Relaxed structures: CsCrP2Se7

A uniaxial stress strained CsCrP2Se7 along [100]. Positive strain is tensile. Indices refer to the conventional cell of the ordered crystal (C2). The atoms and the rest of the lattice relaxed, so that the only stress is the imposed one.

CsCrP2Se7 (C2), -0.5% uniaxial strain along [100], spin-polarized, relaxed in PBE (VASP):
{"group": "C2", "cell": {"a": 9.182, "b": 10.315, "c": 7.452, "beta": 98.23}, "sites": [["Cr", "2b", 0, 0.5172, 0.5], ["Cs", "2a", 0, 0.067, 0], ["P", "4c", 0.2039, 0.8628, 0.5684], ["Se", "2b", 0, 0.9968, 0.5], ["Se", "4c", 0.152, 0.6819, 0.7047], ["Se", "4c", 0.1525, 0.4909, 0.244], ["Se", "4c", 0.1732, 0.3491, 0.6661]]}

CsCrP2Se7 (C2), +0.5% uniaxial strain along [100], spin-polarized, relaxed in PBE (VASP):
{"group": "C2", "cell": {"a": 9.275, "b": 10.284, "c": 7.431, "beta": 98.32}, "sites": [["Cr", "2b", 0, 0.5167, 0.5], ["Cs", "2a", 0, 0.0684, 0], ["P", "4c", 0.2039, 0.863, 0.5676], ["Se", "2b", 0, 0.9963, 0.5], ["Se", "4c", 0.1528, 0.491, 0.2447], ["Se", "4c", 0.1529, 0.6814, 0.7042], ["Se", "4c", 0.1736, 0.3491, 0.6668]]}

CsCrP2Se7 (C2), +1% uniaxial strain along [100], spin-polarized, relaxed in PBE (VASP):
{"group": "C2", "cell": {"a": 9.321, "b": 10.267, "c": 7.422, "beta": 98.4}, "sites": [["Cr", "2b", 0, 0.5164, 0.5], ["Cs", "2a", 0, 0.069, 0], ["P", "4c", 0.2039, 0.8631, 0.5673], ["Se", "2b", 0, 0.9961, 0.5], ["Se", "4c", 0.1527, 0.4911, 0.245], ["Se", "4c", 0.1533, 0.6811, 0.704], ["Se", "4c", 0.1739, 0.3491, 0.6671]]}

CsCrP2Se7 (C2), +1% uniaxial strain along [100], other dimensions held, spin-polarized, relaxed in PBE (VASP):
{"group": "C2", "cell": {"a": 9.321, "b": 10.299, "c": 7.44, "beta": 98.31}, "sites": [["Cr", "2b", 0, 0.5166, 0.5], ["Cs", "2a", 0, 0.0696, 0], ["P", "4c", 0.2039, 0.8629, 0.5669], ["Se", "2b", 0, 0.9953, 0.5], ["Se", "4c", 0.1532, 0.4908, 0.2458], ["Se", "4c", 0.1537, 0.681, 0.7028], ["Se", "4c", 0.1734, 0.3498, 0.6669]]}
